Pt4TeS3 (I-42m)

Pt4TeS3 was derived from PtS (P42/mmc) by replacing 25% of the S by Te in an ordered pattern.

Method
The geometry is from PBEsol (VASP, 450 eV cutoff) under symmetry constraints. Single-point runs followed with the hybrid HSE06@PBE (GPAW). Values from the machine-learned potential PET-OMAD-S follow a separate relaxation.

Computing times, on virtual CPUs of a shared Intel Xeon server
Method | k-points | One run
PBEsol (VASP) | 8×8×8 | not given
r2SCAN (VASP) | 8×8×8 | not given
HSE06@PBE (GPAW) | 4×4×4 | 8.7 min on 4 CPUs
PET-OMAD-S | n/a | under 1 s on 1 CPU
One run is the wall time to compute the 8-atom cell from scratch, at fixed geometry with those k-points, plus any analysis of its bands, orbitals and charges, which differs between methods.

Spin-orbit coupling is left out of the properties listed below, though the crystal holds Pt and Te. The formation energy's elemental references include the S8 molecule. The thermal expansion is from quasi-harmonic theory to first order, for the perfect crystal. Against 85 measured crystals, PBEsol's mean coefficient was typically 8% off in insulators and 12% in metals, mostly too low, and one time in ten a quarter off or more. The phonons were computed in supercells, with k-meshes of their own.

Structure
{"space_group": "I-42m (No. 121)", "abc_angstrom": [5.063, 5.063, 12.578], "angles": [90, 90, 90], "sites": [["Te", "2a", 0, 0, 0], ["S", "2b", 0, 0, 0.5], ["S", "4e", 0, 0, 0.2441], ["Pt", "8i", 0.2612, 0.2612, 0.1301]]}

Stability
At 0 K, PBEsol finds no imaginary vibration at the zone centre, though PET-OMAD-S finds a vibration that is very soft or unstable.

Properties
Method | Band gap (eV) | Formation energy (eV/atom) | Volume per atom (Å³) | Mean linear thermal expansion coefficient at 300 K (10⁻⁶/K)
PBEsol | 0.25 | −0.303 | 20.15 | 2.55
HSE06@PBE | 1.19 | n/a | n/a | n/a
PET-OMAD-S | n/a | −0.299 | 20.26 | n/a

The PBEsol gap is so narrow that the bands may be crossed or inverted. The tight-binding model GFN1-xTB has no result, as it relaxes the crystal to another structure.